Relaxed structures: AlB3N4

Hydrostatic pressure was applied to AlB3N4. The atoms and the lattice relaxed at each pressure.

AlB3N4 (R3m), relaxed in PBE (VASP):
{"group": "R3m", "cell": {"a": 2.711, "c": 26.729}, "sites": [["Al", "3a", 0, 0, 0.4996], ["B", "3a", 0, 0, 0.0011], ["B", "3a", 0, 0, 0.2567], ["B", "3a", 0, 0, 0.7456], ["N", "3a", 0, 0, 0.0589], ["N", "3a", 0, 0, 0.3147], ["N", "3a", 0, 0, 0.5706], ["N", "3a", 0, 0, 0.8028]]}

AlB3N4 (R3m), at 1.5 GPa, relaxed in PBE (VASP):
{"group": "R3m", "cell": {"a": 2.707, "c": 26.691}, "sites": [["Al", "3a", 0, 0, 0.4996], ["B", "3a", 0, 0, 0.0011], ["B", "3a", 0, 0, 0.2567], ["B", "3a", 0, 0, 0.7455], ["N", "3a", 0, 0, 0.0589], ["N", "3a", 0, 0, 0.3147], ["N", "3a", 0, 0, 0.5706], ["N", "3a", 0, 0, 0.8028]]}

AlB3N4 (R3m), at 3 GPa, relaxed in PBE (VASP):
{"group": "R3m", "cell": {"a": 2.702, "c": 26.653}, "sites": [["Al", "3a", 0, 0, 0.4997], ["B", "3a", 0, 0, 0.0011], ["B", "3a", 0, 0, 0.2567], ["B", "3a", 0, 0, 0.7455], ["N", "3a", 0, 0, 0.0589], ["N", "3a", 0, 0, 0.3147], ["N", "3a", 0, 0, 0.5706], ["N", "3a", 0, 0, 0.8028]]}

AlB3N4 (R3m), at 4.5 GPa, relaxed in PBE (VASP):
{"group": "R3m", "cell": {"a": 2.697, "c": 26.616}, "sites": [["Al", "3a", 0, 0, 0.4997], ["B", "3a", 0, 0, 0.0011], ["B", "3a", 0, 0, 0.2567], ["B", "3a", 0, 0, 0.7455], ["N", "3a", 0, 0, 0.0589], ["N", "3a", 0, 0, 0.3147], ["N", "3a", 0, 0, 0.5706], ["N", "3a", 0, 0, 0.8027]]}
